Trigonal ZnNiTi2O6 from first principles

This crystal was derived from CoNiTi2O6 (R3; itself made from NiTiO3 by substitution) by replacing Co by Zn.

The geometry is from PBE (VASP, 520 eV cutoff) under symmetry constraints. Values from the machine-learned potential PET-OMat-S follow a separate relaxation.

Computing times, on virtual CPUs of a shared server
Method | k-points | One run
PBE (VASP) | 8×8×8 | 2.5 min on 6 CPUs
PET-OMat-S | n/a | under 1 s on 1 CPU
One run is the wall time to compute the 10-atom cell from scratch, at fixed geometry with those k-points, plus any analysis of its bands, orbitals and charges, which differs between methods.

The spins were started parallel, and another order may lie lower.

data_ZnNiTi2O6
_symmetry_space_group_name_H-M 'R3'
_symmetry_Int_Tables_number 146
_cell_length_a 5.095
_cell_length_b 5.095
_cell_length_c 13.941
_cell_angle_alpha 90
_cell_angle_beta 90
_cell_angle_gamma 120
loop_
_atom_site_label
_atom_site_fract_x
_atom_site_fract_y
_atom_site_fract_z
O1 0.3165 0.0116 0.2444
O2 0.3508 0.3096 0.0851
Ti1 0 0 0.1457
Ti2 0 0 0.8565
Zn1 0 0 0.3595
Ni1 0 0 0.6497

Ti has 6 O at 1.88 to 2.13 Å; Zn has 6 O at 2.04 to 2.25 Å; Ni has 6 O at 2.06 to 2.11 Å.

At 0 K, PET-OMat-S finds no imaginary vibration in a supercell of 80 atoms.

Property | Method and value
Band gap (eV) | PBE gives 1.36
Formation energy (eV/atom) | PBE gives −2.245
Spin moment per atom (μB) | PBE gives 0.20
Volume per atom (Å³) | PBE gives 10.45, PET-OMat-S gives 10.53
Bulk modulus (GPa) | PET-OMat-S gives 172

In PBE the valence edge is mainly Ni d; the conduction edge is mainly Ni d and Ti d. In Quantum ESPRESSO, PBE gives a band gap of 1.19 eV.